Trigonal Sr2Ni3 from first principles

The starting structure is a calculated one from the Open Quantum Materials Database.

Method
Structure relaxed by r2SCAN in our DFT code. Also run on that structure: the hybrid HSE06 (our DFT code). Relaxed separately: PBEsol (our DFT code) and the machine-learned potential MACE-MPA-0.

Computing times, on virtual CPUs of a shared AMD EPYC server
Method | k-points | One run
r2SCAN (our DFT code) | 11×11×5 | 48 s on 1 CPU
r2SCAN (VASP) | 11×11×5 | not given
PBEsol (our DFT code) | 11×11×5 | 32 s on 1 CPU
r2SCAN+rVV10 (our DFT code) | 11×11×5 | 90 s on 1 CPU
TM (VASP) | 11×11×5 | not given
HSE06 (our DFT code) | 10×10×5 | 60 s on 8 CPUs
MACE-MPA-0 | n/a | under 1 s on 1 CPU
One run is the wall time to compute the 5-atom cell from scratch, at fixed geometry with those k-points, plus any analysis of its bands, orbitals and charges, which differs between methods.

The properties listed below are for a state with no moment on Ni. HSE06 tends to make a metal's bands too wide and its moments too large, so a GGA is often nearer to measurement. The density of states is a broadened average over interpolated bands, and can be 20% or more from the value at the Fermi level itself.

Structure
data_Sr2Ni3
_symmetry_space_group_name_H-M 'P-3m1'
_symmetry_Int_Tables_number 164
_cell_length_a 4.073
_cell_length_b 4.073
_cell_length_c 8.696
_cell_angle_alpha 90
_cell_angle_beta 90
_cell_angle_gamma 120
loop_
_atom_site_label
_atom_site_fract_x
_atom_site_fract_y
_atom_site_fract_z
Ni1 0 0 0
Ni2 0.6667 0.3333 0.0378
Sr1 0.3333 0.6667 0.2771

Properties
Property | r2SCAN | HSE06 | PBEsol | MACE-MPA-0
Formation energy (eV/atom) | −0.050 | n/a | −0.079 | −0.073
Volume per atom (Å³) | 24.99 | n/a | 24.25 | 24.52
Bulk modulus (GPa) | n/a | n/a | 41 | 53
Density of states at E_F (states/eV per atom) | 0.80 | 0.54 | 0.87 | n/a
Shear modulus (GPa) | n/a | n/a | 19 | 22
Highest phonon at Γ (cm⁻¹) | n/a | n/a | 274 | 242

It has no band gap in r2SCAN, and the states at the Fermi level are mainly Ni d. It has none in HSE06 either.

Stability
At 0 K, PBEsol finds no imaginary vibration at the zone centre.